Relaxed structures: BiSb3Te6

One point defect at a time was put into BiSb3Te6: Bi-on-Sb antisite (site 3 of 3); Bi-on-Te antisite (next to 2 Sb). The perfect cell has 30 atoms. Its lattice was held, and the atoms relaxed.

A neutral Bi-on-Sb antisite (site 3 of 3) in BiSb3Te6 (Cm), 30-atom cell, relaxed in PBE+D3(BJ) (VASP):
30
Lattice="0.8392 0 -9.5675 7.6624 -6.3938 0.0969 -7.6624 -6.3938 -0.0969" pbc="T T T"
Te -1.263 -10.616 -9.562
Te -1.271 -6.394 -9.577
Te -1.263 -2.172 -9.562
Sb -3.472 -6.394 -7.696
Bi 0.37 -8.5 -7.59
Sb 4.176 -8.531 -7.606
Bi 8.002 -6.394 -7.557
Bi 0.37 -4.287 -7.59
Sb 4.176 -4.257 -7.606
Te 1.67 -10.675 -6.006
Te -2.152 -8.524 -6.001
Te -2.152 -4.263 -6.001
Te 1.67 -2.113 -6.006
Te 1.696 -6.394 -5.922
Te 5.5 -6.394 -5.936
Te -0.773 -10.67 -3.562
Te 2.93 -8.582 -3.552
Te -4.694 -6.394 -3.64
Te 2.93 -4.206 -3.552
Te -0.773 -2.118 -3.562
Te -0.777 -6.394 -3.533
Sb -7.138 -6.394 -2.099
Sb -3.372 -8.507 -1.963
Sb 0.502 -8.532 -1.982
Sb -3.372 -4.281 -1.963
Sb 0.502 -4.255 -1.982
Bi 4.35 -6.394 -1.905
Te 2.083 -10.667 -0.003
Te 2.049 -6.394 0.01
Te 2.083 -2.121 -0.003

A neutral Bi-on-Te antisite (next to 2 Sb) in BiSb3Te6 (Cm), 30-atom cell, relaxed in PBE+D3(BJ) (VASP):
30
Lattice="0.8392 0 -9.5675 7.6624 -6.3938 0.0969 -7.6624 -6.3938 -0.0969" pbc="T T T"
Te -1.256 -10.675 -9.569
Te -1.195 -6.394 -9.576
Te -1.256 -2.113 -9.569
Te 2.941 -10.695 -9.511
Te 2.941 -2.093 -9.511
Bi 0.341 -8.559 -7.656
Sb -3.498 -6.394 -7.732
Bi 0.341 -4.228 -7.656
Sb 4.172 -8.518 -7.625
Sb 4.172 -4.27 -7.625
Bi 8.004 -6.394 -7.509
Te 1.688 -10.667 -5.968
Te -2.146 -8.57 -6.036
Te -2.146 -4.218 -6.036
Te 1.688 -2.121 -5.968
Te 5.466 -6.394 -5.901
Te 1.475 -6.394 -5.836
Bi -0.778 -6.394 -3.765
Te -0.726 -10.698 -3.566
Te -4.633 -6.394 -3.61
Te -0.726 -2.09 -3.566
Te 2.971 -8.551 -3.499
Te 2.971 -4.237 -3.499
Sb -7.134 -6.394 -2.059
Sb 0.481 -8.536 -2.027
Sb 0.481 -4.251 -2.027
Sb -3.357 -8.527 -1.937
Sb 4.286 -6.394 -1.868
Sb -3.357 -4.261 -1.937
Te 2.056 -6.394 0
